Relaxed structures: MgCo2B2

In MgCo2B2, every Co atom was replaced by Ni, Cu or Rh. Each began in the structure of MgCo2B2, and the atoms and the lattice relaxed within its symmetry.

MgCo2B2 (I4/mmm), relaxed in r2SCAN+rVV10 (our DFT code):
{"group": "I4/mmm", "cell": {"a": 3.428, "c": 8.144}, "sites": [["B", "4e", 0, 0, 0.3816], ["Co", "4d", 0, 0.5, 0.25], ["Mg", "2a", 0, 0, 0]]}

MgNi2B2 (I4/mmm), relaxed in r2SCAN+rVV10 (our DFT code):
{"group": "I4/mmm", "cell": {"a": 3.413, "c": 8.354}, "sites": [["B", "4e", 0, 0, 0.3937], ["Mg", "2a", 0, 0, 0], ["Ni", "4d", 0, 0.5, 0.25]]}

MgCu2B2 (I4/mmm), relaxed in PBEsol (our DFT code):
{"group": "I4/mmm", "cell": {"a": 3.471, "c": 8.656}, "sites": [["B", "4e", 0, 0, 0.406], ["Cu", "4d", 0, 0.5, 0.25], ["Mg", "2a", 0, 0, 0]]}

MgCu2B2 (I4/mmm), relaxed in LDA (VASP):
{"group": "I4/mmm", "cell": {"a": 3.435, "c": 8.595}, "sites": [["B", "4e", 0, 0, 0.4062], ["Cu", "4d", 0, 0.5, 0.25], ["Mg", "2a", 0, 0, 0]]}

MgCu2B2 (I4/mmm), relaxed in r2SCAN+rVV10 (our DFT code):
{"group": "I4/mmm", "cell": {"a": 3.465, "c": 8.715}, "sites": [["B", "4e", 0, 0, 0.4074], ["Cu", "4d", 0, 0.5, 0.25], ["Mg", "2a", 0, 0, 0]]}

MgCu2B2 (I4/mmm), relaxed in TM (VASP):
{"group": "I4/mmm", "cell": {"a": 3.447, "c": 8.713}, "sites": [["B", "4e", 0, 0, 0.4074], ["Cu", "4d", 0, 0.5, 0.25], ["Mg", "2a", 0, 0, 0]]}

MgRh2B2 (I4/mmm), relaxed in PBEsol (our DFT code):
{"group": "I4/mmm", "cell": {"a": 3.767, "c": 8.087}, "sites": [["B", "4e", 0, 0, 0.3854], ["Mg", "2a", 0, 0, 0], ["Rh", "4d", 0, 0.5, 0.25]]}

MgRh2B2 (I4/mmm), relaxed in LDA (VASP):
{"group": "I4/mmm", "cell": {"a": 3.746, "c": 8.028}, "sites": [["B", "4e", 0, 0, 0.3861], ["Mg", "2a", 0, 0, 0], ["Rh", "4d", 0, 0.5, 0.25]]}

MgRh2B2 (I4/mmm), relaxed in r2SCAN+rVV10 (our DFT code):
{"group": "I4/mmm", "cell": {"a": 3.775, "c": 8.09}, "sites": [["B", "4e", 0, 0, 0.3856], ["Mg", "2a", 0, 0, 0], ["Rh", "4d", 0, 0.5, 0.25]]}

MgRh2B2 (I4/mmm), relaxed in TM (VASP):
{"group": "I4/mmm", "cell": {"a": 3.78, "c": 8.051}, "sites": [["B", "4e", 0, 0, 0.3872], ["Mg", "2a", 0, 0, 0], ["Rh", "4d", 0, 0.5, 0.25]]}

MgRh2B2 (I4/mmm), held on the lattice of MgCo2B2, relaxed in r2SCAN (our DFT code):
{"group": "I4/mmm", "cell": {"a": 3.435, "c": 8.157}, "sites": [["B", "4e", 0, 0, 0.3959], ["Mg", "2a", 0, 0, 0], ["Rh", "4d", 0, 0.5, 0.25]]}

MgRh2B2 (I4/mmm), held on the lattice of MgCo2B2, relaxed in PBEsol (our DFT code):
{"group": "I4/mmm", "cell": {"a": 3.429, "c": 8.126}, "sites": [["B", "4e", 0, 0, 0.3957], ["Mg", "2a", 0, 0, 0], ["Rh", "4d", 0, 0.5, 0.25]]}

MgRh2B2 (I4/mmm), held on the lattice of MgCo2B2, relaxed in LDA (VASP):
{"group": "I4/mmm", "cell": {"a": 3.402, "c": 8.047}, "sites": [["B", "4e", 0, 0, 0.3966], ["Mg", "2a", 0, 0, 0], ["Rh", "4d", 0, 0.5, 0.25]]}

MgRh2B2 (I4/mmm), held on the lattice of MgCo2B2, relaxed in r2SCAN+rVV10 (our DFT code):
{"group": "I4/mmm", "cell": {"a": 3.428, "c": 8.145}, "sites": [["B", "4e", 0, 0, 0.3961], ["Mg", "2a", 0, 0, 0], ["Rh", "4d", 0, 0.5, 0.25]]}

MgRh2B2 (I4/mmm), held on the lattice of MgCo2B2, relaxed in TM (VASP):
{"group": "I4/mmm", "cell": {"a": 3.422, "c": 8.131}, "sites": [["B", "4e", 0, 0, 0.3971], ["Mg", "2a", 0, 0, 0], ["Rh", "4d", 0, 0.5, 0.25]]}
